Crystal record: RbY2CsS4 (P-6m2)

This crystal was modelled from RbY2TlS4 (P-6m2) by replacing Tl by Cs.

How was it computed?
The geometry is from HSE06 (our DFT code, 420 eV cutoff) under symmetry constraints. Values from r2SCAN (our DFT code), PBEsol+SOC (our DFT code) and the machine-learned potential PET-OMAD-S follow a separate relaxation.

Computing times, on virtual CPUs of a shared AMD EPYC server
Method | k-points | One run
HSE06 (our DFT code) | 7×7×2 | 68 s on 2 CPUs
HSE06 (VASP) | 4×4×1 | not given
r2SCAN (our DFT code) | 7×7×2 | 36 s on 1 CPU
PBEsol+SOC (our DFT code) | 7×7×2 | 39 s on 1 CPU
DD-r2SCANH (VASP) | 4×4×1 | not given
HSE06+BSE (VASP) | 8×8×2 | not given
PET-OMAD-S | n/a | under 1 s on 1 CPU
One run is the wall time to compute the 8-atom cell from scratch, at fixed geometry with those k-points, plus any analysis of its bands, orbitals and charges, which differs between methods. One run of DD-r2SCANH (VASP) leaves out the run for its permittivity. Semilocal runs correct the energies, forces and stresses of HSE06 (VASP) for a coarse k-mesh, and a single run's time leaves them out. The time of a method with +BSE in its name includes its semilocal bands and screening, but not the run whose gap it borrows.

The formation energy's elemental references include the S8 molecule.

Where are the atoms?
{"space_group": "P-6m2 (No. 187)", "abc_angstrom": [4.073, 4.073, 15.673], "angles": [90, 90, 120], "sites": [["S", "2i", 0.6667, 0.3333, 0.3372], ["S", "2g", 0, 0, 0.1504], ["Rb", "1e", 0.6667, 0.3333, 0], ["Y", "2h", 0.3333, 0.6667, 0.2438], ["Cs", "1b", 0, 0, 0.5]]}

Cs has 6 S at 3.47 Å; Rb has 6 S at 3.33 Å; Y has 6 S at 2.77 Å.

What does the calculation predict?
Property | HSE06 | r2SCAN | PBEsol+SOC | PET-OMAD-S
Band gap (eV) | 3.25 | 2.69 | 2.09 | n/a
Formation energy (eV/atom) | −2.067 | −2.184 | −1.924 | −1.920
Volume per atom (Å³) | 28.15 | 28.23 | 27.11 | 27.07
Bulk modulus (GPa) | n/a | n/a | 46 | 44
Harmonic-mean electron mass (m_e) | n/a | 0.549 | 0.518 | n/a
Harmonic-mean hole mass (m_e) | n/a | 0.82 | 0.80 | n/a
Shear modulus (GPa) | n/a | n/a | 28 | 28
Debye temperature from elasticity (K) | n/a | n/a | 288 | 290

In HSE06 the gap is indirect; the conduction edge is mainly Y d. Excitons were added by the Bethe-Salpeter equation (HSE06+BSE, in VASP), on r2SCAN bands moved rigidly to the gap of HSE06. In tests, such excitons' binding energies lay 10 to 90% above those of published calculations. The ions are held still. In a polar crystal their screening weakens the real binding, at times severalfold if it is well under 1 eV. The equation's k-mesh and limited bands can put its refractive index 5% off, or 10% near the absorption edge. HSE06's gap is often 1 to 3 eV too narrow in a wide-gap crystal, and about 1 eV in a thin film, which puts the excitons too low by as much, and an index up to 15% too high. In HSE06+BSE, the lowest direct exciton's binding energy is 0.51 eV and the mean refractive index at 589 nm is 2.39. The binding energy counts from the smallest direct gap, and that exciton is dark or weak.

What is known of its stability?
At 0 K, HSE06 finds no imaginary vibration at the zone centre.